Relaxed structures: CdHgSTe

Biaxial strain was applied to CdHgSTe in the (001) plane. Positive strain is tensile. Indices refer to the conventional cell of the ordered crystal (Pmm2). On the tetragonal axes of the simpler crystal in which Cd and Hg aren't told apart, (001) is of the type {001}. The atoms and the rest of the lattice relaxed, so that the only stress is the imposed one.

CdHgSTe (Pmm2), relaxed in r2SCAN (our DFT code):
{"group": "Pmm2", "cell": {"a": 4.436, "b": 4.439, "c": 12.251}, "sites": [["Cd", "1a", 0, 0, 0.9993], ["Cd", "1d", 0.5, 0.5, 0.7833], ["Hg", "1a", 0, 0, 0.501], ["Hg", "1d", 0.5, 0.5, 0.2187], ["S", "1b", 0, 0.5, 0.105], ["S", "1c", 0.5, 0, 0.8915], ["Te", "1b", 0, 0.5, 0.6421], ["Te", "1c", 0.5, 0, 0.3591]]}

CdHgSTe (Pmm2), relaxed in PBEsol (our DFT code):
{"group": "Pmm2", "cell": {"a": 4.385, "b": 4.39, "c": 12.196}, "sites": [["Cd", "1a", 0, 0, 0.001], ["Cd", "1d", 0.5, 0.5, 0.217], ["Hg", "1a", 0, 0, 0.4992], ["Hg", "1d", 0.5, 0.5, 0.7817], ["S", "1b", 0, 0.5, 0.1087], ["S", "1c", 0.5, 0, 0.8941], ["Te", "1b", 0, 0.5, 0.6403], ["Te", "1c", 0.5, 0, 0.358]]}

CdHgSTe (Pmm2), relaxed in GAM (VASP):
{"group": "Pmm2", "cell": {"a": 4.533, "b": 4.552, "c": 12.737}, "sites": [["Cd", "1a", 0, 0, 0.0013], ["Cd", "1d", 0.5, 0.5, 0.2169], ["Hg", "1a", 0, 0, 0.4986], ["Hg", "1d", 0.5, 0.5, 0.7811], ["S", "1b", 0, 0.5, 0.1088], ["S", "1c", 0.5, 0, 0.8958], ["Te", "1b", 0, 0.5, 0.6405], ["Te", "1c", 0.5, 0, 0.357]]}

CdHgSTe (Pmm2), relaxed in r2SCAN+rVV10 (our DFT code):
{"group": "Pmm2", "cell": {"a": 4.417, "b": 4.422, "c": 12.132}, "sites": [["Cd", "1a", 0, 0, 0.9994], ["Cd", "1d", 0.5, 0.5, 0.7839], ["Hg", "1a", 0, 0, 0.5009], ["Hg", "1d", 0.5, 0.5, 0.2182], ["S", "1b", 0, 0.5, 0.1049], ["S", "1c", 0.5, 0, 0.8918], ["Te", "1b", 0, 0.5, 0.6422], ["Te", "1c", 0.5, 0, 0.3589]]}

CdHgSTe (Pmm2), relaxed in WC (SIESTA):
{"group": "Pmm2", "cell": {"a": 4.417, "b": 4.428, "c": 12.273}, "sites": [["Cd", "1a", 0, 0, 0.0016], ["Cd", "1d", 0.5, 0.5, 0.2154], ["Hg", "1a", 0, 0, 0.4984], ["Hg", "1d", 0.5, 0.5, 0.7844], ["S", "1b", 0, 0.5, 0.1078], ["S", "1c", 0.5, 0, 0.8953], ["Te", "1b", 0, 0.5, 0.6409], ["Te", "1c", 0.5, 0, 0.3563]]}

CdHgSTe (Pmm2), -0.8% biaxial strain in the (001) plane, relaxed in r2SCAN (our DFT code):
{"group": "Pmm2", "cell": {"a": 4.401, "b": 4.404, "c": 12.402}, "sites": [["Cd", "1a", 0, 0, 0.9993], ["Cd", "1d", 0.5, 0.5, 0.7826], ["Hg", "1a", 0, 0, 0.5009], ["Hg", "1d", 0.5, 0.5, 0.2193], ["S", "1b", 0, 0.5, 0.1056], ["S", "1c", 0.5, 0, 0.8911], ["Te", "1b", 0, 0.5, 0.6417], ["Te", "1c", 0.5, 0, 0.3595]]}

CdHgSTe (Pmm2), -0.8% biaxial strain in the (001) plane, relaxed in PBEsol (our DFT code):
{"group": "Pmm2", "cell": {"a": 4.349, "b": 4.355, "c": 12.343}, "sites": [["Cd", "1a", 0, 0, 0.001], ["Cd", "1d", 0.5, 0.5, 0.2177], ["Hg", "1a", 0, 0, 0.4992], ["Hg", "1d", 0.5, 0.5, 0.7811], ["S", "1b", 0, 0.5, 0.1091], ["S", "1c", 0.5, 0, 0.8936], ["Te", "1b", 0, 0.5, 0.6399], ["Te", "1c", 0.5, 0, 0.3584]]}

CdHgSTe (Pmm2), -0.8% biaxial strain in the (001) plane, relaxed in GAM (VASP):
{"group": "Pmm2", "cell": {"a": 4.497, "b": 4.515, "c": 12.872}, "sites": [["Cd", "1a", 0, 0, 0.0013], ["Cd", "1d", 0.5, 0.5, 0.2175], ["Hg", "1a", 0, 0, 0.4986], ["Hg", "1d", 0.5, 0.5, 0.7807], ["S", "1b", 0, 0.5, 0.1091], ["S", "1c", 0.5, 0, 0.8954], ["Te", "1b", 0, 0.5, 0.6402], ["Te", "1c", 0.5, 0, 0.3573]]}

CdHgSTe (Pmm2), -0.8% biaxial strain in the (001) plane, relaxed in r2SCAN+rVV10 (our DFT code):
{"group": "Pmm2", "cell": {"a": 4.381, "b": 4.387, "c": 12.29}, "sites": [["Cd", "1a", 0, 0, 0.9994], ["Cd", "1d", 0.5, 0.5, 0.783], ["Hg", "1a", 0, 0, 0.5009], ["Hg", "1d", 0.5, 0.5, 0.2189], ["S", "1b", 0, 0.5, 0.1055], ["S", "1c", 0.5, 0, 0.8913], ["Te", "1b", 0, 0.5, 0.6417], ["Te", "1c", 0.5, 0, 0.3593]]}

CdHgSTe (Pmm2), -0.8% biaxial strain in the (001) plane, relaxed in WC (SIESTA):
{"group": "Pmm2", "cell": {"a": 4.382, "b": 4.393, "c": 12.431}, "sites": [["Cd", "1a", 0, 0, 0.0015], ["Cd", "1d", 0.5, 0.5, 0.2162], ["Hg", "1a", 0, 0, 0.4984], ["Hg", "1d", 0.5, 0.5, 0.7837], ["S", "1b", 0, 0.5, 0.1083], ["S", "1c", 0.5, 0, 0.8947], ["Te", "1b", 0, 0.5, 0.6405], ["Te", "1c", 0.5, 0, 0.3567]]}

CdHgSTe (Pmm2), +0.8% biaxial strain in the (001) plane, relaxed in r2SCAN (our DFT code):
{"group": "Pmm2", "cell": {"a": 4.472, "b": 4.475, "c": 12.097}, "sites": [["Cd", "1a", 0, 0, 0.9992], ["Cd", "1d", 0.5, 0.5, 0.7842], ["Hg", "1a", 0, 0, 0.501], ["Hg", "1d", 0.5, 0.5, 0.218], ["S", "1b", 0, 0.5, 0.1044], ["S", "1c", 0.5, 0, 0.892], ["Te", "1b", 0, 0.5, 0.6425], ["Te", "1c", 0.5, 0, 0.3587]]}

CdHgSTe (Pmm2), +0.8% biaxial strain in the (001) plane, relaxed in PBEsol (our DFT code):
{"group": "Pmm2", "cell": {"a": 4.42, "b": 4.425, "c": 12.046}, "sites": [["Cd", "1a", 0, 0, 0.0011], ["Cd", "1d", 0.5, 0.5, 0.2163], ["Hg", "1a", 0, 0, 0.4991], ["Hg", "1d", 0.5, 0.5, 0.7823], ["S", "1b", 0, 0.5, 0.1083], ["S", "1c", 0.5, 0, 0.8947], ["Te", "1b", 0, 0.5, 0.6406], ["Te", "1c", 0.5, 0, 0.3576]]}

CdHgSTe (Pmm2), +0.8% biaxial strain in the (001) plane, relaxed in GAM (VASP):
{"group": "Pmm2", "cell": {"a": 4.57, "b": 4.588, "c": 12.601}, "sites": [["Cd", "1a", 0, 0, 0.0014], ["Cd", "1d", 0.5, 0.5, 0.2163], ["Hg", "1a", 0, 0, 0.4985], ["Hg", "1d", 0.5, 0.5, 0.7815], ["S", "1b", 0, 0.5, 0.1085], ["S", "1c", 0.5, 0, 0.8963], ["Te", "1b", 0, 0.5, 0.6408], ["Te", "1c", 0.5, 0, 0.3567]]}

CdHgSTe (Pmm2), +0.8% biaxial strain in the (001) plane, relaxed in r2SCAN+rVV10 (our DFT code):
{"group": "Pmm2", "cell": {"a": 4.452, "b": 4.457, "c": 11.971}, "sites": [["Cd", "1a", 0, 0, 0.9993], ["Cd", "1d", 0.5, 0.5, 0.7848], ["Hg", "1a", 0, 0, 0.501], ["Hg", "1d", 0.5, 0.5, 0.2175], ["S", "1b", 0, 0.5, 0.1042], ["S", "1c", 0.5, 0, 0.8923], ["Te", "1b", 0, 0.5, 0.6426], ["Te", "1c", 0.5, 0, 0.3584]]}

CdHgSTe (Pmm2), +0.8% biaxial strain in the (001) plane, relaxed in WC (SIESTA):
{"group": "Pmm2", "cell": {"a": 4.453, "b": 4.464, "c": 12.113}, "sites": [["Cd", "1a", 0, 0, 0.0017], ["Cd", "1d", 0.5, 0.5, 0.2145], ["Hg", "1a", 0, 0, 0.4983], ["Hg", "1d", 0.5, 0.5, 0.7852], ["S", "1b", 0, 0.5, 0.1073], ["S", "1c", 0.5, 0, 0.8959], ["Te", "1b", 0, 0.5, 0.6412], ["Te", "1c", 0.5, 0, 0.3558]]}

CdHgSTe (Pmm2), +1.6% biaxial strain in the (001) plane, relaxed in r2SCAN (our DFT code):
{"group": "Pmm2", "cell": {"a": 4.508, "b": 4.51, "c": 11.94}, "sites": [["Cd", "1a", 0, 0, 0.9991], ["Cd", "1d", 0.5, 0.5, 0.785], ["Hg", "1a", 0, 0, 0.5011], ["Hg", "1d", 0.5, 0.5, 0.2174], ["S", "1b", 0, 0.5, 0.1037], ["S", "1c", 0.5, 0, 0.8924], ["Te", "1b", 0, 0.5, 0.6429], ["Te", "1c", 0.5, 0, 0.3583]]}

CdHgSTe (Pmm2), +1.6% biaxial strain in the (001) plane, relaxed in PBEsol (our DFT code):
{"group": "Pmm2", "cell": {"a": 4.455, "b": 4.46, "c": 11.893}, "sites": [["Cd", "1a", 0, 0, 0.0012], ["Cd", "1d", 0.5, 0.5, 0.2156], ["Hg", "1a", 0, 0, 0.4991], ["Hg", "1d", 0.5, 0.5, 0.7829], ["S", "1b", 0, 0.5, 0.1078], ["S", "1c", 0.5, 0, 0.8953], ["Te", "1b", 0, 0.5, 0.641], ["Te", "1c", 0.5, 0, 0.3572]]}

CdHgSTe (Pmm2), +1.6% biaxial strain in the (001) plane, relaxed in GAM (VASP):
{"group": "Pmm2", "cell": {"a": 4.606, "b": 4.625, "c": 12.463}, "sites": [["Cd", "1a", 0, 0, 0.0014], ["Cd", "1d", 0.5, 0.5, 0.2157], ["Hg", "1a", 0, 0, 0.4985], ["Hg", "1d", 0.5, 0.5, 0.7819], ["S", "1b", 0, 0.5, 0.1082], ["S", "1c", 0.5, 0, 0.8968], ["Te", "1b", 0, 0.5, 0.6411], ["Te", "1c", 0.5, 0, 0.3563]]}

CdHgSTe (Pmm2), +1.6% biaxial strain in the (001) plane, relaxed in r2SCAN+rVV10 (our DFT code):
{"group": "Pmm2", "cell": {"a": 4.487, "b": 4.493, "c": 11.807}, "sites": [["Cd", "1a", 0, 0, 0.9992], ["Cd", "1d", 0.5, 0.5, 0.7857], ["Hg", "1a", 0, 0, 0.501], ["Hg", "1d", 0.5, 0.5, 0.2167], ["S", "1b", 0, 0.5, 0.1034], ["S", "1c", 0.5, 0, 0.8928], ["Te", "1b", 0, 0.5, 0.6431], ["Te", "1c", 0.5, 0, 0.3579]]}

CdHgSTe (Pmm2), +1.6% biaxial strain in the (001) plane, relaxed in WC (SIESTA):
{"group": "Pmm2", "cell": {"a": 4.488, "b": 4.499, "c": 11.952}, "sites": [["Cd", "1a", 0, 0, 0.0018], ["Cd", "1d", 0.5, 0.5, 0.2136], ["Hg", "1a", 0, 0, 0.4983], ["Hg", "1d", 0.5, 0.5, 0.786], ["S", "1b", 0, 0.5, 0.1068], ["S", "1c", 0.5, 0, 0.8966], ["Te", "1b", 0, 0.5, 0.6417], ["Te", "1c", 0.5, 0, 0.3553]]}

CdHgSTe (Pmm2), +1.6% biaxial strain in the (001) plane, other dimensions held, relaxed in r2SCAN (our DFT code):
{"group": "Pmm2", "cell": {"a": 4.508, "b": 4.51, "c": 12.251}, "sites": [["Cd", "1a", 0, 0, 0.9993], ["Cd", "1d", 0.5, 0.5, 0.7836], ["Hg", "1a", 0, 0, 0.501], ["Hg", "1d", 0.5, 0.5, 0.2187], ["S", "1b", 0, 0.5, 0.1046], ["S", "1c", 0.5, 0, 0.8917], ["Te", "1b", 0, 0.5, 0.6422], ["Te", "1c", 0.5, 0, 0.3589]]}

CdHgSTe (Pmm2), +1.6% biaxial strain in the (001) plane, other dimensions held, relaxed in PBEsol (our DFT code):
{"group": "Pmm2", "cell": {"a": 4.455, "b": 4.46, "c": 12.196}, "sites": [["Cd", "1a", 0, 0, 0.001], ["Cd", "1d", 0.5, 0.5, 0.2169], ["Hg", "1a", 0, 0, 0.4992], ["Hg", "1d", 0.5, 0.5, 0.7815], ["S", "1b", 0, 0.5, 0.1086], ["S", "1c", 0.5, 0, 0.8944], ["Te", "1b", 0, 0.5, 0.6404], ["Te", "1c", 0.5, 0, 0.358]]}

CdHgSTe (Pmm2), +1.6% biaxial strain in the (001) plane, other dimensions held, relaxed in GAM (VASP):
{"group": "Pmm2", "cell": {"a": 4.606, "b": 4.625, "c": 12.737}, "sites": [["Cd", "1a", 0, 0, 0.0013], ["Cd", "1d", 0.5, 0.5, 0.2165], ["Hg", "1a", 0, 0, 0.4985], ["Hg", "1d", 0.5, 0.5, 0.7812], ["S", "1b", 0, 0.5, 0.1086], ["S", "1c", 0.5, 0, 0.8964], ["Te", "1b", 0, 0.5, 0.6408], ["Te", "1c", 0.5, 0, 0.3567]]}

CdHgSTe (Pmm2), +1.6% biaxial strain in the (001) plane, other dimensions held, relaxed in r2SCAN+rVV10 (our DFT code):
{"group": "Pmm2", "cell": {"a": 4.487, "b": 4.493, "c": 12.132}, "sites": [["Cd", "1a", 0, 0, 0.9994], ["Cd", "1d", 0.5, 0.5, 0.7841], ["Hg", "1a", 0, 0, 0.501], ["Hg", "1d", 0.5, 0.5, 0.2182], ["S", "1b", 0, 0.5, 0.1045], ["S", "1c", 0.5, 0, 0.892], ["Te", "1b", 0, 0.5, 0.6423], ["Te", "1c", 0.5, 0, 0.3586]]}

CdHgSTe (Pmm2), +1.6% biaxial strain in the (001) plane, other dimensions held, relaxed in WC (SIESTA):
{"group": "Pmm2", "cell": {"a": 4.488, "b": 4.499, "c": 12.272}, "sites": [["Cd", "1a", 0, 0, 0.0016], ["Cd", "1d", 0.5, 0.5, 0.2152], ["Hg", "1a", 0, 0, 0.4983], ["Hg", "1d", 0.5, 0.5, 0.7845], ["S", "1b", 0, 0.5, 0.1077], ["S", "1c", 0.5, 0, 0.8955], ["Te", "1b", 0, 0.5, 0.641], ["Te", "1c", 0.5, 0, 0.3562]]}
